Relaxed structures: Ac2O3

Biaxial strain was applied to Ac2O3 in the (0001) plane. Positive strain is tensile. The atoms and the rest of the lattice relaxed, so that the only stress is the imposed one.

Ac2O3 (P-3m1), relaxed in HSE06 (VASP):
{"group": "P-3m1", "cell": {"a": 4.077, "c": 6.319}, "sites": [["Ac", "2d", "1/3", "2/3", 0.2462], ["O", "1a", 0, 0, 0], ["O", "2d", "1/3", "2/3", 0.6441]]}

Ac2O3 (P-3m1), relaxed in OFR2 (VASP):
{"group": "P-3m1", "cell": {"a": 4.066, "c": 6.24}, "sites": [["Ac", "2d", "1/3", "2/3", 0.2443], ["O", "1a", 0, 0, 0], ["O", "2d", "1/3", "2/3", 0.6449]]}

Ac2O3 (P-3m1), -1% biaxial strain in the (0001) plane, relaxed in HSE06 (VASP):
{"group": "P-3m1", "cell": {"a": 4.036, "c": 6.395}, "sites": [["Ac", "2d", "1/3", "2/3", 0.2467], ["O", "1a", 0, 0, 0], ["O", "2d", "1/3", "2/3", 0.6423]]}

Ac2O3 (P-3m1), -1% biaxial strain in the (0001) plane, relaxed in PBEsol (VASP):
{"group": "P-3m1", "cell": {"a": 4.023, "c": 6.303}, "sites": [["Ac", "2d", "1/3", "2/3", 0.2449], ["O", "1a", 0, 0, 0], ["O", "2d", "1/3", "2/3", 0.6426]]}

Ac2O3 (P-3m1), -1% biaxial strain in the (0001) plane, relaxed in r2SCAN (VASP):
{"group": "P-3m1", "cell": {"a": 4.053, "c": 6.391}, "sites": [["Ac", "2d", "1/3", "2/3", 0.2458], ["O", "1a", 0, 0, 0], ["O", "2d", "1/3", "2/3", 0.6427]]}

Ac2O3 (P-3m1), -1% biaxial strain in the (0001) plane, relaxed in OFR2 (VASP):
{"group": "P-3m1", "cell": {"a": 4.025, "c": 6.319}, "sites": [["Ac", "2d", "1/3", "2/3", 0.2449], ["O", "1a", 0, 0, 0], ["O", "2d", "1/3", "2/3", 0.6427]]}

Ac2O3 (P-3m1), -2% biaxial strain in the (0001) plane, relaxed in HSE06 (VASP):
{"group": "P-3m1", "cell": {"a": 3.995, "c": 6.469}, "sites": [["Ac", "2d", "1/3", "2/3", 0.247], ["O", "1a", 0, 0, 0], ["O", "2d", "1/3", "2/3", 0.6406]]}

Ac2O3 (P-3m1), -2% biaxial strain in the (0001) plane, relaxed in PBEsol (VASP):
{"group": "P-3m1", "cell": {"a": 3.983, "c": 6.384}, "sites": [["Ac", "2d", "1/3", "2/3", 0.2454], ["O", "1a", 0, 0, 0], ["O", "2d", "1/3", "2/3", 0.6404]]}

Ac2O3 (P-3m1), -2% biaxial strain in the (0001) plane, relaxed in r2SCAN (VASP):
{"group": "P-3m1", "cell": {"a": 4.012, "c": 6.468}, "sites": [["Ac", "2d", "1/3", "2/3", 0.2462], ["O", "1a", 0, 0, 0], ["O", "2d", "1/3", "2/3", 0.6408]]}

Ac2O3 (P-3m1), -2% biaxial strain in the (0001) plane, relaxed in OFR2 (VASP):
{"group": "P-3m1", "cell": {"a": 3.985, "c": 6.399}, "sites": [["Ac", "2d", "1/3", "2/3", 0.2454], ["O", "1a", 0, 0, 0], ["O", "2d", "1/3", "2/3", 0.6405]]}

Ac2O3 (P-3m1), -3% biaxial strain in the (0001) plane, relaxed in HSE06 (VASP):
{"group": "P-3m1", "cell": {"a": 3.954, "c": 6.545}, "sites": [["Ac", "2d", "1/3", "2/3", 0.2471], ["O", "1a", 0, 0, 0], ["O", "2d", "1/3", "2/3", 0.6388]]}

Ac2O3 (P-3m1), -3% biaxial strain in the (0001) plane, relaxed in PBEsol (VASP):
{"group": "P-3m1", "cell": {"a": 3.942, "c": 6.463}, "sites": [["Ac", "2d", "1/3", "2/3", 0.2459], ["O", "1a", 0, 0, 0], ["O", "2d", "1/3", "2/3", 0.6383]]}

Ac2O3 (P-3m1), -3% biaxial strain in the (0001) plane, relaxed in r2SCAN (VASP):
{"group": "P-3m1", "cell": {"a": 3.972, "c": 6.546}, "sites": [["Ac", "2d", "1/3", "2/3", 0.2465], ["O", "1a", 0, 0, 0], ["O", "2d", "1/3", "2/3", 0.6388]]}

Ac2O3 (P-3m1), -3% biaxial strain in the (0001) plane, relaxed in OFR2 (VASP):
{"group": "P-3m1", "cell": {"a": 3.944, "c": 6.478}, "sites": [["Ac", "2d", "1/3", "2/3", 0.2458], ["O", "1a", 0, 0, 0], ["O", "2d", "1/3", "2/3", 0.6383]]}

Ac2O3 (P-3m1), -3% biaxial strain in the (0001) plane, other dimensions held, relaxed in HSE06 (VASP):
{"group": "P-3m1", "cell": {"a": 3.954, "c": 6.319}, "sites": [["Ac", "2d", "1/3", "2/3", 0.244], ["O", "1a", 0, 0, 0], ["O", "2d", "1/3", "2/3", 0.6411]]}

Ac2O3 (P-3m1), -3% biaxial strain in the (0001) plane, other dimensions held, relaxed in PBEsol (VASP):
{"group": "P-3m1", "cell": {"a": 3.942, "c": 6.223}, "sites": [["Ac", "2d", "1/3", "2/3", 0.2422], ["O", "1a", 0, 0, 0], ["O", "2d", "1/3", "2/3", 0.6412]]}

Ac2O3 (P-3m1), -3% biaxial strain in the (0001) plane, other dimensions held, relaxed in r2SCAN (VASP):
{"group": "P-3m1", "cell": {"a": 3.972, "c": 6.313}, "sites": [["Ac", "2d", "1/3", "2/3", 0.2432], ["O", "1a", 0, 0, 0], ["O", "2d", "1/3", "2/3", 0.6414]]}

Ac2O3 (P-3m1), -3% biaxial strain in the (0001) plane, other dimensions held, relaxed in OFR2 (VASP):
{"group": "P-3m1", "cell": {"a": 3.944, "c": 6.24}, "sites": [["Ac", "2d", "1/3", "2/3", 0.2423], ["O", "1a", 0, 0, 0], ["O", "2d", "1/3", "2/3", 0.6413]]}
